Tetragonal PtAg2Cu4 from first principles

This crystal was built from PtAu2Cu4 (I4/mmm) by replacing Au by Ag.

Our DFT code relaxed the cell in r2SCAN, with our DFT code's soft PAW datasets, plane waves to 500 eV, Gaussian smearing of 0.1 eV. A copy was also relaxed with the hybrid HSE06 (our DFT code).

Computing times, on virtual CPUs of a shared AMD EPYC server
Method | k-points | One run
r2SCAN (our DFT code) | 9×9×9 | 58 s on 1 CPU
rMS-RPBEl (VASP) | 9×9×9 | not given
r2SCAN+SOC (our DFT code) | 9×9×9 | 66 s on 2 CPUs
HSE06 (our DFT code) | 7×7×7 | 36 s on 6 CPUs
One run is the wall time to compute the 7-atom cell from scratch, at fixed geometry with those k-points, plus any analysis of its bands, orbitals and charges, which differs between methods.

The resistivity is only the part that phonons cause in a perfect, ordered crystal, by the Boltzmann equation with harmonic phonons and no thermal expansion. In tests, half of 74 compounds measured 1.1 to 2 times r2SCAN's value, or 1.2 to 2.1 times PBEsol's, in part from their defects. A quarter measured more, carbides often several times as much, and a few about a third less than was computed. Spin-orbit coupling is left out, and can matter with Pt: in tests with Ta, W, Re, Ir and Pt, leaving it out put the resistivity 4 to 36% low. The mean over directions is the inverse of the mean conductivity, and is near a polycrystal's value. HSE06 tends to make a metal's bands too wide and its moments too large, so a GGA is often nearer to measurement.

Formation energy (eV/atom): r2SCAN gives 0.110, HSE06 gives 0.062
Volume per atom (Å³): r2SCAN gives 15.13, HSE06 gives 15.60
Resistivity from phonons at 300 K (mean over directions), in μΩ cm: r2SCAN gives 5.90

It has no band gap in r2SCAN. It has none in HSE06 either.

At 0 K, r2SCAN finds no imaginary vibration in a supercell of 56 atoms. In r2SCAN it is unstable against its elements.

The crystal is tetragonal (I4/mmm). Its primitive cell in JSON:
{"lattice_angstrom": [[-2.6991, 2.6991, 3.6336], [2.6991, -2.6991, 3.6336], [2.6991, 2.6991, -3.6336]], "species": ["Cu", "Cu", "Cu", "Cu", "Pt", "Ag", "Ag"], "fractional": [[0.5, 0.5, 0.5], [0.5, 0.0, 0.0], [0.0, 0.0, 0.5], [0.0, 0.5, 0.0], [0.0, 0.0, 0.0], [0.5, 0.0, 0.5], [0.0, 0.5, 0.5]]}